Relaxed structures from a DFT study of In on Ba's site in BaTiO3 (R3m)

They can include metastable forms and reference structures, such as a clean host or a free molecule. Learned potentials proposed many of the starting structures, and made any amorphous part.

A periodic cell (Ba11InO36Ti12, charge +1), relaxed in r2SCAN:
60
Lattice="-5.6797 6.5584 -4.6628 2.8399 8.198 4.6628 5.6797 6.5584 -4.6628" pbc="T T T"
Ba 0.036 9.844 -6.981
O 2.847 9.858 -6.974
O -2.834 9.81 -6.915
O -1.433 12.302 -6.9
O 1.373 12.319 -6.901
O -0.01 14.755 -6.906
O 1.455 17.236 -6.895
Ti -0.016 13.117 -5.989
Ti -2.74 8.238 -5.851
Ba 2.847 11.474 -4.659
Ba 0.005 6.548 -4.648
O -3.039 6.577 -4.601
O 2.796 6.574 -4.566
O -1.446 8.992 -4.585
O 1.378 9.038 -4.567
O 4.238 9.057 -4.578
O -0.015 11.428 -4.562
Ba -2.832 11.472 -4.633
O 1.464 13.977 -4.57
O 4.232 13.964 -4.575
Ba 0.011 16.393 -4.63
O 2.85 16.439 -4.573
Ti 5.67 9.762 -3.603
Ti 2.859 14.692 -3.551
Ti 0.051 9.85 -3.549
Ba 0.071 13.083 -2.366
O -1.44 5.75 -2.298
Ba -2.849 8.171 -2.332
Ba 2.857 8.191 -2.33
O 1.436 10.66 -2.252
O 2.855 13.113 -2.261
Ba 5.714 13.087 -2.316
O 1.38 5.758 -2.226
O -0.004 8.161 -2.229
O -1.441 10.681 -2.223
O 4.218 10.675 -2.22
O -2.82 13.182 -2.177
O -1.463 15.535 -2.182
O 1.397 15.588 -2.228
O 4.333 15.596 -2.238
Ti 0.04 6.555 -1.22
Ti -2.832 11.359 -1.185
Ti 2.886 11.463 -1.217
Ti 5.734 16.28 -1.157
In -2.289 14.434 -0.496
Ba 0.008 9.832 0.024
O 1.356 2.458 0.066
O -0.018 4.888 0.086
O 1.426 7.389 0.097
O 4.23 7.405 0.088
O 2.824 9.832 0.105
O 1.362 12.345 0.064
O 4.284 12.319 0.084
O 7.091 12.394 0.079
O -1.501 12.457 0.066
Ti 2.869 8.186 1.074
Ti 5.737 13.129 1.09
Ti 0.078 13.042 1.215
Ba 2.883 11.451 2.349
O 1.467 8.994 2.544

A periodic cell (Ba11InO36Ti12, atomic moments summing to 0.8 μB), relaxed in r2SCAN:
60
Lattice="-5.6797 6.5584 -4.6628 2.8399 8.198 4.6628 5.6797 6.5584 -4.6628" pbc="T T T"
O -2.845 9.784 -6.911
O 2.833 9.812 -6.946
O -1.438 12.291 -6.894
O 1.391 12.301 -6.889
O -0.009 14.764 -6.9
O 1.45 17.236 -6.914
Ti -0.02 13.106 -5.993
Ba -2.84 11.465 -4.665
Ba 2.839 11.464 -4.677
O -2.926 6.526 -4.584
O 2.801 6.544 -4.6
O -1.419 9.001 -4.583
O 1.382 9.029 -4.582
O 4.251 9.049 -4.609
O -0.012 11.433 -4.575
O 1.452 13.965 -4.582
O 4.23 13.955 -4.586
O 2.842 16.407 -4.592
Ti 0.013 9.821 -3.586
Ti 5.664 9.75 -3.621
Ti 2.845 14.715 -3.579
Ba 2.855 8.178 -2.366
Ba 0.027 13.089 -2.367
O -1.414 5.74 -2.275
O 1.386 5.75 -2.254
Ba -2.853 8.169 -2.349
O -1.452 10.678 -2.25
O 1.447 10.663 -2.25
O 2.843 13.099 -2.265
Ba 5.694 13.095 -2.339
O 4.29 15.587 -2.261
Ba 2.845 18.042 -2.338
O -0.003 8.163 -2.246
O 4.225 10.67 -2.248
O -2.829 13.16 -2.184
O -1.445 15.539 -2.172
O 1.384 15.58 -2.25
Ti 0.008 6.523 -1.257
Ti 2.866 11.457 -1.252
Ti 5.715 16.347 -1.253
Ti -2.848 11.398 -1.225
Ti 0.037 16.41 -1.235
In -2.497 14.517 -0.377
Ba -0.001 9.826 -0.019
Ba 5.672 9.834 0.005
Ba 2.842 14.748 -0.012
O 1.393 2.485 0.071
O -0.008 4.891 0.069
O 1.443 7.38 0.082
O 4.232 7.395 0.084
O 2.841 9.815 0.087
O 1.373 12.321 0.07
O 4.285 12.315 0.075
O 7.074 12.317 0.069
O -1.444 12.378 0.067
Ti 5.726 13.149 1.043
Ti 2.843 8.176 1.061
Ti 0.017 13.087 1.107
Ba 2.862 11.456 2.32
O 1.403 9.023 2.411

A periodic cell (Ba11InO36Ti12, charge +1), relaxed in HSE06:
60
Lattice="-5.6797 6.5584 -4.6628 2.8399 8.198 4.6628 5.6797 6.5584 -4.6628" pbc="T T T"
Ba 0.004 9.884 -7.028
O -1.412 12.317 -6.858
O 1.406 12.316 -6.859
O -0.001 14.748 -6.896
O 1.456 17.213 -6.838
Ti -0.007 13.138 -6.03
Ba 2.853 11.467 -4.682
O -1.392 9.045 -4.576
O 1.395 9.047 -4.578
O -4.269 9.072 -4.55
O 1.479 14.013 -4.559
O 4.21 13.997 -4.562
O -2.736 6.59 -4.483
O 2.739 6.598 -4.477
O 4.274 9.068 -4.549
O 0.002 11.428 -4.533
O 2.851 16.48 -4.545
Ti 0.008 9.838 -3.626
Ti 5.682 9.758 -3.639
Ti 2.84 14.719 -3.588
Ba 0.024 13.098 -2.375
Ba 5.658 13.077 -2.372
Ba -2.849 8.176 -2.338
Ba 2.85 8.225 -2.347
O -2.832 13.031 -2.349
O 2.833 13.099 -2.254
O -0.011 17.915 -2.254
O 5.696 17.915 -2.255
O -1.392 5.732 -2.211
O 1.397 5.735 -2.209
O 0.001 8.13 -2.236
O -1.437 10.642 -2.206
O 1.454 10.668 -2.204
O 4.194 10.686 -2.171
O 1.357 15.584 -2.221
O 4.332 15.577 -2.217
O -1.482 15.422 -1.963
Ti 0.006 6.54 -1.288
Ti -2.833 11.34 -1.266
Ti 2.832 11.477 -1.273
Ti 0.038 16.4 -1.214
Ti 5.651 16.395 -1.219
In -2.836 14.302 -0.63
Ba 2.83 4.903 -0.02
Ba 0.01 9.834 -0.004
Ba 5.671 9.85 0.003
O -1.489 12.616 0.019
O 7.175 12.622 0.021
Ba 2.842 14.761 -0.026
O -0.002 4.885 0.128
O 1.441 7.43 0.092
O 4.244 7.449 0.09
O 1.336 12.344 0.103
O 4.337 12.351 0.109
O 2.831 9.823 0.195
Ti 2.843 8.151 1.013
Ti 0.019 13.223 1.054
Ti 5.662 13.233 1.054
Ba 2.842 11.446 2.345
O 1.486 8.859 2.704

A periodic cell (Ba11InO36Ti12, net moment 1 μB), relaxed in HSE06:
60
Lattice="-5.6797 6.5584 -4.6628 2.8399 8.198 4.6628 5.6797 6.5584 -4.6628" pbc="T T T"
O -2.846 9.772 -6.87
O 2.852 9.767 -6.878
O -1.411 12.299 -6.85
O 1.415 12.298 -6.86
O 0.001 14.755 -6.862
O 1.473 17.254 -6.865
Ti 0.003 13.115 -6.029
Ba 2.849 11.467 -4.68
O -2.815 6.525 -4.554
O -1.389 9.026 -4.555
O 1.397 9.022 -4.559
O 4.284 9.048 -4.554
O -4.274 9.058 -4.552
O 1.468 13.97 -4.552
O 2.848 16.389 -4.558
O 1.391 18.871 -4.554
O 2.827 6.526 -4.55
O 0.002 11.415 -4.544
O 4.223 13.971 -4.548
Ti 0.007 9.833 -3.612
Ti 5.679 9.779 -3.634
Ti 2.835 14.74 -3.617
Ba -2.857 8.184 -2.362
Ba 2.853 8.189 -2.371
Ba 0.002 13.11 -2.357
Ba 2.846 18.059 -2.358
Ba 5.683 13.098 -2.348
O -1.381 5.764 -2.212
O 1.389 5.763 -2.212
O -0.001 8.165 -2.213
O -1.459 10.691 -2.222
O 1.452 10.677 -2.219
O 4.212 10.686 -2.202
O 2.838 13.09 -2.231
O 1.368 15.599 -2.222
O 4.313 15.593 -2.218
O -2.834 13.148 -2.139
O -1.444 15.56 -2.134
Ti 0.002 6.545 -1.285
Ti 2.835 11.479 -1.276
Ti -2.842 11.428 -1.235
Ti 0.023 16.405 -1.244
Ti 5.65 16.408 -1.249
Ba 2.827 4.91 0.001
Ba 0.005 9.847 -0.01
Ba 5.684 9.85 -0.009
Ba 2.844 14.744 -0.012
O -0.003 4.878 0.124
O 1.453 7.401 0.122
O 4.225 7.408 0.118
O 2.838 9.809 0.124
O -1.378 12.304 0.104
O 1.383 12.327 0.113
O 4.304 12.327 0.117
Ti 2.841 8.192 1.019
Ti -0.038 13.142 1.028
Ti 5.716 13.145 1.033
Ba 2.838 11.492 2.318
O 1.445 8.997 2.532
In 2.824 8.169 4.113

A periodic cell (Ba11InO36Ti12, charge -1), relaxed in HSE06:
60
Lattice="-5.6797 6.5584 -4.6628 2.8399 8.198 4.6628 5.6797 6.5584 -4.6628" pbc="T T T"
O -2.835 9.794 -6.875
O 2.836 9.797 -6.875
O 0.003 14.758 -6.851
O 1.463 17.233 -6.877
O -1.411 12.299 -6.843
O 1.419 12.302 -6.844
Ti 0 13.109 -5.994
Ba 2.846 11.474 -4.669
O -2.783 6.513 -4.557
O 2.785 6.511 -4.553
O 4.272 9.086 -4.558
O -1.379 9.04 -4.545
O 1.383 9.044 -4.542
O 0.002 11.443 -4.546
O 1.463 13.961 -4.542
O 4.229 13.959 -4.543
O 2.844 16.359 -4.549
Ti -0.003 9.835 -3.613
Ti 5.683 9.804 -3.628
Ti 2.838 14.756 -3.611
Ba -2.849 8.192 -2.362
Ba 2.854 8.19 -2.366
Ba -0.008 13.116 -2.354
Ba 2.842 18.045 -2.36
O -2.837 13.059 -2.261
Ba 5.688 13.11 -2.345
O -1.363 15.607 -2.264
O -1.38 5.758 -2.206
O 1.385 5.756 -2.211
O 0.003 8.16 -2.213
O -1.452 10.672 -2.219
O 1.454 10.682 -2.212
O 4.219 10.688 -2.208
O 2.839 13.086 -2.214
O 1.392 15.598 -2.22
O 4.29 15.599 -2.214
Ti 0.001 6.546 -1.278
Ti -2.843 11.483 -1.287
Ti 2.84 11.475 -1.271
Ti -0.012 16.387 -1.291
Ti 5.692 16.392 -1.291
Ba 2.841 4.915 -0.007
Ba -0.001 9.836 -0.019
Ba 5.682 9.838 -0.021
Ba 2.84 14.757 -0.012
O 1.411 2.53 0.1
O 0.004 4.894 0.123
O 1.457 7.4 0.107
O 4.222 7.407 0.106
O 2.839 9.802 0.107
O -1.352 12.273 0.1
O 1.395 12.313 0.12
O 4.287 12.311 0.123
O 7.041 12.273 0.098
Ti 2.844 8.189 1.042
Ti -0.019 13.124 1.032
Ti 5.696 13.124 1.031
Ba 2.836 11.475 2.318
O 1.363 9.05 2.402
In 2.834 8.183 4.525

A periodic cell (Ba11InO36Ti12, charge +1), relaxed in DD-RSH-CAM:
60
Lattice="-5.6797 6.5584 -4.6628 2.8399 8.198 4.6628 5.6797 6.5584 -4.6628" pbc="T T T"
O -1.408 12.325 -6.861
O 1.399 12.323 -6.86
O -0.003 14.746 -6.896
O 1.464 17.216 -6.835
Ti -0.009 13.144 -6.034
Ba 2.852 11.466 -4.688
O -1.389 9.043 -4.571
O 1.392 9.046 -4.573
O 1.486 14.019 -4.556
O 4.204 13.999 -4.558
O -2.737 6.588 -4.482
O 2.74 6.597 -4.477
O -4.275 9.07 -4.546
O 4.281 9.068 -4.545
O 0 11.416 -4.533
O 2.853 16.48 -4.549
Ti 0.008 9.834 -3.631
Ti 5.683 9.756 -3.641
Ti 2.842 14.726 -3.591
Ba 0.027 13.097 -2.383
Ba 5.656 13.073 -2.377
Ba 2.843 18.079 -2.363
Ba -2.847 8.177 -2.337
Ba 2.848 8.231 -2.349
O -2.83 13.03 -2.345
O 2.832 13.098 -2.254
O -1.389 5.736 -2.212
O 1.395 5.74 -2.211
O 0.002 8.125 -2.231
O -1.44 10.643 -2.205
O 1.457 10.673 -2.203
O 4.185 10.693 -2.166
O 1.352 15.584 -2.218
O 4.337 15.579 -2.214
O -0.012 17.903 -2.242
O 5.698 17.904 -2.243
O -1.48 15.419 -1.961
Ti 0.008 6.539 -1.294
Ti -2.829 11.341 -1.272
Ti 2.828 11.485 -1.281
Ti 0.036 16.393 -1.21
Ti 5.654 16.389 -1.213
In -2.836 14.299 -0.639
Ba 2.831 4.898 -0.026
Ba 0.012 9.834 -0.003
Ba 5.67 9.852 0.001
O -1.486 12.624 0.023
O 7.173 12.631 0.024
Ba 2.843 14.762 -0.03
O -0.001 4.875 0.126
O 1.445 7.426 0.092
O 4.238 7.449 0.09
O 1.328 12.349 0.107
O 4.346 12.356 0.112
O 2.83 9.814 0.196
Ti 2.841 8.148 1.007
Ti 0.017 13.229 1.052
Ti 5.665 13.24 1.051
Ba 2.842 11.445 2.339
O 1.483 8.857 2.706

A periodic cell (Ba11InO36Ti12, net moment 1 μB), relaxed in DD-RSH-CAM:
60
Lattice="-5.6797 6.5584 -4.6628 2.8399 8.198 4.6628 5.6797 6.5584 -4.6628" pbc="T T T"
O -2.848 9.763 -6.864
O 2.851 9.757 -6.872
O 1.413 12.299 -6.857
O 0.003 14.752 -6.86
O 1.485 17.26 -6.86
O -1.407 12.303 -6.849
Ti 0.005 13.118 -6.04
Ba 2.854 11.476 -4.68
O -2.815 6.52 -4.555
O -1.385 9.025 -4.553
O 1.394 9.024 -4.559
O 4.29 9.054 -4.553
O 2.845 16.385 -4.556
O 2.824 6.52 -4.549
O -4.279 9.062 -4.549
O 0.005 11.403 -4.542
O 1.475 13.976 -4.548
O 4.217 13.975 -4.544
Ti 0.007 9.83 -3.614
Ti 5.679 9.777 -3.634
Ti 2.838 14.743 -3.617
Ba -2.853 8.178 -2.362
Ba 2.858 8.19 -2.372
Ba 0.004 13.106 -2.364
Ba 5.671 13.094 -2.354
Ba 2.838 18.062 -2.366
O -1.373 5.766 -2.208
O 1.382 5.768 -2.207
O 0.002 8.16 -2.216
O -1.467 10.694 -2.22
O 1.456 10.678 -2.219
O 4.205 10.688 -2.198
O 2.834 13.086 -2.228
O 1.36 15.601 -2.219
O 4.32 15.599 -2.212
O -2.836 13.148 -2.136
O -1.445 15.559 -2.128
Ti 0.001 6.552 -1.286
Ti 2.834 11.481 -1.281
Ti -2.836 11.431 -1.229
Ti 0.023 16.405 -1.243
Ti 5.653 16.407 -1.245
Ba 2.833 4.91 -0.009
Ba 0.001 9.844 -0.016
Ba 5.678 9.85 -0.013
Ba 2.84 14.737 -0.016
O 0.002 4.867 0.125
O 1.458 7.401 0.124
O 4.219 7.409 0.119
O 2.834 9.805 0.124
O -1.369 12.306 0.108
O 1.375 12.327 0.115
O 4.309 12.331 0.122
O 7.06 12.312 0.109
Ti 2.842 8.195 1.008
Ti -0.038 13.148 1.025
Ti 5.718 13.148 1.031
Ba 2.839 11.495 2.308
O 1.445 8.995 2.535
In 2.827 8.172 4.098

A periodic cell (Ba11InO36Ti12, charge -1), relaxed in DD-RSH-CAM:
60
Lattice="-5.6797 6.5584 -4.6628 2.8399 8.198 4.6628 5.6797 6.5584 -4.6628" pbc="T T T"
O -2.831 9.786 -6.876
O 2.834 9.79 -6.875
O 0.003 14.746 -6.855
O 1.472 17.235 -6.877
O -1.401 12.306 -6.847
O 1.408 12.305 -6.847
Ti 0 13.11 -6
Ba 2.843 11.48 -4.675
O -2.79 6.51 -4.554
O 2.794 6.507 -4.55
O 4.282 9.083 -4.557
O -1.372 9.042 -4.544
O 1.377 9.047 -4.543
O 0.001 11.438 -4.542
O 1.464 13.964 -4.538
O 4.224 13.962 -4.541
O 2.844 16.349 -4.549
Ti -0.002 9.838 -3.616
Ti 5.685 9.803 -3.631
Ti 2.836 14.756 -3.612
Ba -2.854 8.181 -2.366
Ba 2.857 8.186 -2.372
Ba 2.838 18.055 -2.371
O -2.837 13.057 -2.252
Ba -0.005 13.122 -2.348
Ba 5.687 13.119 -2.345
O -1.363 15.604 -2.252
O -1.372 5.757 -2.204
O 1.377 5.758 -2.211
O 0.001 8.153 -2.215
O -1.462 10.671 -2.221
O 1.459 10.685 -2.21
O 4.214 10.693 -2.206
O 2.839 13.079 -2.209
O 1.39 15.607 -2.217
O 4.292 15.609 -2.214
Ti 0.002 6.547 -1.278
Ti -2.842 11.483 -1.287
Ti 2.84 11.476 -1.27
Ti -0.013 16.388 -1.294
Ti 5.692 16.391 -1.294
Ba 2.84 4.915 -0.022
Ba -0.001 9.836 -0.021
Ba 5.68 9.836 -0.022
Ba 2.841 14.754 -0.02
O 1.402 2.524 0.104
O 0.002 4.886 0.13
O 1.463 7.402 0.108
O 4.217 7.407 0.108
O 2.837 9.793 0.105
O -1.353 12.284 0.103
O 1.391 12.314 0.13
O 4.294 12.314 0.128
O 7.039 12.285 0.099
Ti 2.845 8.192 1.038
Ti -0.021 13.128 1.028
Ti 5.699 13.126 1.03
Ba 2.844 11.466 2.318
O 1.364 9.049 2.413
In 2.837 8.184 4.52
